Relaxed structures: BaTaRuAs2

In BaTaRuAs2, one As atom in 10 was replaced by Al, Ge or Sn. All runs used one cell of 25 atoms, in which the atoms and the lattice relaxed.

Al substituting for As in BaTaRuAs2 (I-4m2), 1 in 10, relaxed in r2SCAN:
25
Lattice="4.102 7.726 0 8.1886 -3.8542 0 2.0433 -5.7901 -7.101" pbc="T T T"
Ba 2.107 -5.767 -7.053
Ba 6.139 -5.787 -7.058
Ba 10.171 -5.806 -7.053
Ba 6.188 -1.963 -7.041
Ba 10.193 -1.884 -7.041
As 4.073 -3.867 -5.224
As 8.248 -3.861 -5.173
As 4.096 0.004 -5.225
As 8.132 0.013 -5.173
As 12.307 0.019 -5.224
Ru 6.139 -4.14 -3.62
Ru 10.284 -3.765 -3.594
Ta 4.122 -1.957 -3.563
Ru 6.096 -0.082 -3.594
Ru 10.242 0.293 -3.62
Ta 4.07 1.964 -3.563
Ru 6.147 3.867 -3.582
Ta 8.19 -1.924 -3.544
Ta 8.253 -5.801 -3.45
Ta 8.127 1.954 -3.45
As 6.159 -2.127 -2.009
As 10.222 -1.72 -2.009
As 2.152 -1.87 -1.93
As 6.04 1.877 -1.93
Al 10.241 1.939 -1.793

Al substituting for As in BaTaRuAs2 (I-4m2), 1 in 10, relaxed in PBEsol:
25
Lattice="4.1001 7.6242 0 8.195 -3.809 0 2.0475 -5.7166 -6.9221" pbc="T T T"
Ba 2.122 -5.682 -6.873
Ba 6.145 -5.715 -6.882
Ba 10.169 -5.749 -6.873
Ba 6.199 -1.957 -6.858
Ba 10.192 -1.85 -6.858
As 4.098 0.001 -5.165
As 4.08 -3.819 -5.119
As 8.243 -3.82 -5.079
As 8.148 0.013 -5.079
As 12.311 0.012 -5.119
Ru 6.144 -4.081 -3.531
Ru 10.288 -3.734 -3.528
Ta 4.13 -1.915 -3.468
Ru 6.103 -0.073 -3.528
Ru 10.247 0.274 -3.531
Ta 4.066 1.917 -3.468
Ru 6.148 3.813 -3.499
Ta 8.196 -1.903 -3.439
Ta 8.249 -5.728 -3.348
Ta 8.142 1.922 -3.348
As 6.159 -2.096 -1.925
As 2.148 -1.849 -1.859
As 10.232 -1.71 -1.925
As 6.048 1.851 -1.859
Al 10.246 1.909 -1.673

Al substituting for As in BaTaRuAs2 (I-4m2), 1 in 10, relaxed in HSE06:
25
Lattice="4.0984 7.6544 0 8.1912 -3.8238 0 2.0464 -5.7391 -7.0758" pbc="T T T"
Ba 10.174 -5.761 -7.021
Ba 2.112 -5.714 -7.021
Ba 6.143 -5.738 -7.016
Ba 6.191 -1.953 -7.005
Ba 10.192 -1.868 -7.005
As 4.072 -3.834 -5.212
As 8.258 -3.831 -5.161
As 4.096 0.001 -5.225
As 8.125 0.01 -5.161
As 12.312 0.013 -5.212
Ru 6.141 -4.134 -3.613
Ru 10.292 -3.742 -3.594
Ru 6.092 -0.079 -3.594
Ru 10.243 0.313 -3.613
Ru 6.145 3.829 -3.576
Ta 4.13 -1.938 -3.549
Ta 8.192 -1.911 -3.527
Ta 4.062 1.941 -3.549
Ta 8.257 -5.754 -3.426
Ta 8.127 1.933 -3.426
As 6.165 -2.12 -2.007
As 10.219 -1.701 -2.007
As 2.159 -1.856 -1.922
As 6.033 1.859 -1.922
Al 10.241 1.917 -1.771

Ge substituting for As in BaTaRuAs2 (I-4m2), 1 in 10, relaxed in r2SCAN:
25
Lattice="3.9962 7.9043 0 7.987 -3.9495 0 1.9954 -5.9269 -7.0987" pbc="T T T"
Ba 5.989 -5.926 -7.085
Ba 9.979 -5.922 -7.097
Ba 5.997 1.974 -7.097
As 3.985 -3.958 -5.188
As 8.005 -3.947 -5.176
As 3.994 0.001 -5.173
As 7.97 0 -5.176
As 11.99 0.011 -5.188
Ru 5.99 -3.991 -3.582
Ta 3.993 -1.986 -3.552
Ru 9.985 0.044 -3.582
Ta 3.995 1.988 -3.552
Ta 7.997 -5.924 -3.521
Ru 9.994 -3.915 -3.546
Ta 7.988 -1.974 -3.545
Ru 5.981 -0.032 -3.546
Ta 7.978 1.976 -3.521
Ru 5.992 3.953 -3.549
As 2.023 -1.957 -1.918
As 5.989 -2.025 -1.937
As 9.986 -1.922 -1.937
As 5.965 1.96 -1.918
Ge 9.986 1.978 -1.896
Ba 7.986 3.948 0
Ba 3.998 3.958 0

Ge substituting for As in BaTaRuAs2 (I-4m2), 1 in 10, relaxed in PBEsol:
25
Lattice="3.9757 7.8495 0 7.9491 -3.9236 0 1.9867 -5.8866 -6.9341" pbc="T T T"
Ba 1.995 -5.886 -6.929
Ba 5.961 -5.886 -6.923
Ba 9.928 -5.886 -6.929
Ba 5.968 -1.961 -6.93
Ba 9.931 -1.961 -6.93
As 3.966 -3.933 -5.1
As 7.968 -3.922 -5.089
As 3.975 0 -5.094
As 7.93 -0.001 -5.089
As 11.932 0.01 -5.1
Ru 5.963 -3.959 -3.501
Ru 9.948 -3.896 -3.468
Ta 3.973 -1.971 -3.471
Ta 7.949 -1.961 -3.459
Ru 5.951 -0.026 -3.468
Ru 9.936 0.037 -3.501
Ta 3.976 1.972 -3.471
Ru 5.963 3.925 -3.469
Ta 7.956 -5.884 -3.438
Ta 7.943 1.961 -3.438
As 5.958 -2.006 -1.86
As 9.941 -1.917 -1.86
As 2.01 -1.946 -1.842
As 5.939 1.947 -1.842
Ge 9.937 1.963 -1.81

Ge substituting for As in BaTaRuAs2 (I-4m2), 1 in 10, relaxed in HSE06:
25
Lattice="3.9849 7.8608 0 7.9624 -3.9266 0 1.9887 -5.8937 -7.0777" pbc="T T T"
Ba 5.971 -5.892 -7.064
Ba 9.945 -5.888 -7.074
Ba 5.978 -1.96 -7.07
Ba 9.948 -1.964 -7.07
Ba 5.981 1.964 -7.074
As 3.967 -3.942 -5.18
As 7.992 -3.925 -5.162
As 3.982 0.002 -5.161
As 7.934 0.001 -5.162
As 11.959 0.019 -5.18
Ru 5.972 -3.982 -3.587
Ru 9.955 0.059 -3.587
Ta 7.978 -5.889 -3.504
Ru 9.971 -3.88 -3.532
Ta 3.978 -1.982 -3.544
Ta 7.963 -1.962 -3.532
Ru 5.955 -0.044 -3.532
Ta 3.986 1.985 -3.544
Ta 7.948 1.966 -3.504
Ru 5.974 3.932 -3.536
As 5.968 -2.035 -1.935
As 2.023 -1.938 -1.906
As 9.958 -1.889 -1.935
As 5.941 1.941 -1.906
Ge 9.956 1.969 -1.886

Sn substituting for As in BaTaRuAs2 (I-4m2), 1 in 10, relaxed in r2SCAN:
25
Lattice="4.024 7.8999 0 8.0341 -3.9429 0 2.005 -5.9214 -7.1669" pbc="T T T"
Ba 6.023 -5.919 -7.166
Ba 9.992 -5.951 -7.117
Ba 2.055 -5.886 -7.117
Ba 6.067 -2.015 -7.102
Ba 10.004 -1.922 -7.102
As 4.021 -3.951 -5.253
As 12.05 0.014 -5.253
As 8.089 -3.935 -5.228
As 4.018 0.003 -5.2
As 7.982 -0.002 -5.228
Ru 6.045 -3.954 -3.678
Ru 10.025 0.017 -3.678
Ta 8.101 -5.919 -3.594
Ru 10.071 -3.909 -3.58
Ta 4.012 -2 -3.589
Ta 8.035 -1.969 -3.579
Ru 6 -0.028 -3.58
Ta 4.024 2.005 -3.589
Ta 7.97 1.982 -3.594
Ru 6.03 3.953 -3.612
As 6.022 -2.031 -1.982
As 10.049 -1.907 -1.982
As 2.043 -1.956 -1.946
As 5.993 1.961 -1.946
Sn 10.047 1.981 -1.807

Sn substituting for As in BaTaRuAs2 (I-4m2), 1 in 10, relaxed in PBEsol:
25
Lattice="4.0064 7.8321 0 7.9999 -3.9097 0 1.9968 -5.8709 -7.0058" pbc="T T T"
Ba 5.998 -5.868 -7.003
Ba 9.942 -5.908 -6.955
Ba 2.054 -5.829 -6.955
Ba 6.049 -2.008 -6.94
Ba 9.954 -1.897 -6.94
As 4.004 -3.915 -5.167
As 11.999 0.011 -5.167
As 8.058 -3.903 -5.143
As 4.001 0.003 -5.127
As 7.944 -0.002 -5.143
Ru 6.021 -3.926 -3.602
Ru 9.982 0.022 -3.602
Ta 8.056 -5.87 -3.51
Ru 10.03 -3.874 -3.504
Ta 3.993 -1.979 -3.506
Ta 8.001 -1.952 -3.492
Ru 5.972 -0.03 -3.504
Ta 4.01 1.984 -3.506
Ta 7.947 1.965 -3.51
Ru 6.004 3.919 -3.533
As 5.992 -2.021 -1.906
As 2.026 -1.936 -1.874
As 10.01 -1.884 -1.906
As 5.977 1.942 -1.874
Sn 10.004 1.964 -1.716

Sn substituting for As in BaTaRuAs2 (I-4m2), 1 in 10, relaxed in HSE06:
25
Lattice="4.0178 7.8476 0 8.0129 -3.9124 0 1.9976 -5.88 -7.1493" pbc="T T T"
Ba 9.967 -5.905 -7.096
Ba 2.046 -5.846 -7.096
Ba 6.053 -2.002 -7.073
Ba 9.977 -1.902 -7.073
As 4.01 -3.93 -5.249
As 8.084 -3.904 -5.216
As 4.009 0.005 -5.186
As 7.947 0.001 -5.216
As 12.02 0.027 -5.249
Ru 6.034 -3.935 -3.684
Ru 9.996 0.032 -3.684
Ta 8.081 -5.875 -3.579
Ru 10.056 -3.862 -3.568
Ta 3.998 -1.996 -3.581
Ta 8.015 -1.952 -3.563
Ru 5.974 -0.041 -3.568
Ta 4.019 2.005 -3.581
Ta 7.95 1.972 -3.579
Ru 6.018 3.928 -3.607
As 6.002 -2.038 -1.979
As 10.029 -1.865 -1.979
As 2.038 -1.934 -1.939
As 5.979 1.944 -1.939
Sn 10.024 1.972 -1.801
Ba 4.009 0.005 -0.004
